Relaxed structures: SrSb2O6

Films of SrSb2O6 with (10-11) faces were cut to different thicknesses. Each has the bulk's composition, and bare surfaces. The in-plane lattice was held at the bulk's, and all atoms relaxed.

The (10-11) surface of SrSb2O6 (P-31m), 3.5 Å film, relaxed in PBEsol (Quantum ESPRESSO):
9
Lattice="5.3121 0 0 -2.6561 7.0712 0 0 0 15.317" pbc="T T F"
O -1.533 6.801 6.35
O -0.488 4.094 6.836
O 3.562 0.572 7.22
Sb -0.069 5.842 7.373
Sr 2.656 2.983 7.659
Sb 0.069 0.123 7.944
O 1.75 5.393 8.097
O 0.488 1.871 8.481
O -1.123 6.236 8.967

The (10-11) surface of SrSb2O6 (P-31m), 7.0 Å film, relaxed in PBEsol (Quantum ESPRESSO):
18
Lattice="5.3121 0 0 -2.6561 7.0712 0 0 0 18.8101" pbc="T T F"
O -1.523 6.892 6.623
O -0.49 4.119 6.652
O 3.682 0.472 7.304
Sb -0.015 5.794 7.342
Sr 2.771 2.901 7.491
O 1.778 5.185 8.019
Sb -2.616 6.971 8.272
O 0.694 1.766 8.674
O -0.976 6.025 9.054
O 3.632 2.923 9.757
O 4.618 0.111 10.136
Sb -0.04 1.977 10.538
O 0.878 3.763 10.791
Sr -0.115 6.047 11.319
O 1.63 1.405 11.506
Sb 2.671 3.153 11.468
O 4.179 2.056 12.187
O 3.146 4.829 12.158

The (10-11) surface of SrSb2O6 (P-31m), 10.5 Å film, relaxed in PBEsol (Quantum ESPRESSO):
27
Lattice="5.3121 0 0 -2.6561 7.0712 0 0 0 22.3032" pbc="T T F"
O -1.582 6.977 6.528
O -0.566 4.186 6.583
Sb -0.071 5.871 7.226
O 3.625 0.553 7.255
Sr 2.827 2.999 7.653
O 1.706 5.255 7.948
Sb 2.65 7.031 8.184
O 0.633 1.827 8.635
O -1.046 6.04 8.932
O 3.651 2.931 9.999
O 4.605 0.122 10.069
Sb 0.003 1.937 10.546
O 1 3.654 10.881
Sr 0 5.965 11.152
O 1.656 1.206 11.423
Sb 2.653 2.922 11.757
O 3.363 4.737 12.234
O 4.317 1.929 12.304
O 1.046 5.89 13.371
O 2.023 3.032 13.668
Sb 2.662 4.9 14.119
O -1.706 6.675 14.356
Sr -0.171 1.86 14.65
O -0.969 4.306 15.048
Sb 0.071 6.06 15.077
O 3.223 0.673 15.72
O 1.582 4.953 15.776

The (10-11) surface of SrSb2O6 (P-31m), 14.0 Å film, relaxed in PBEsol (Quantum ESPRESSO):
36
Lattice="5.3121 0 0 -2.6561 7.0712 0 0 0 25.7963" pbc="T T F"
O -0.539 4.156 6.628
O -1.551 6.938 6.556
O 3.653 0.515 7.259
Sb -0.045 5.839 7.278
Sr 2.812 2.958 7.598
O 1.742 5.224 7.971
Sb 2.674 7.003 8.204
O 0.633 1.819 8.62
O -1.009 6.054 8.986
O 3.609 2.938 9.941
O 4.595 0.13 10.068
Sb -0.032 1.964 10.508
O 0.952 3.689 10.854
Sr 0.021 6.031 11.255
O 1.608 1.243 11.423
Sb 2.62 2.959 11.699
O 4.265 1.944 12.245
O 3.309 4.782 12.179
O 2.003 3.06 13.618
O 1.047 5.898 13.551
Sb 2.692 4.883 14.097
O -1.608 6.599 14.373
Sr -0.021 1.811 14.541
O -0.952 4.153 14.943
Sb 0.032 5.878 15.289
O 3.374 0.641 15.728
O 1.703 4.904 15.856
O 1.009 1.788 16.81
O -0.633 6.023 17.177
Sb 2.638 0.839 17.593
O 3.57 2.618 17.825
Sr 2.5 4.884 18.198
O 4.315 0.256 18.537
Sb 0.045 2.003 18.519
O 1.551 0.904 19.24
O 0.539 3.686 19.169
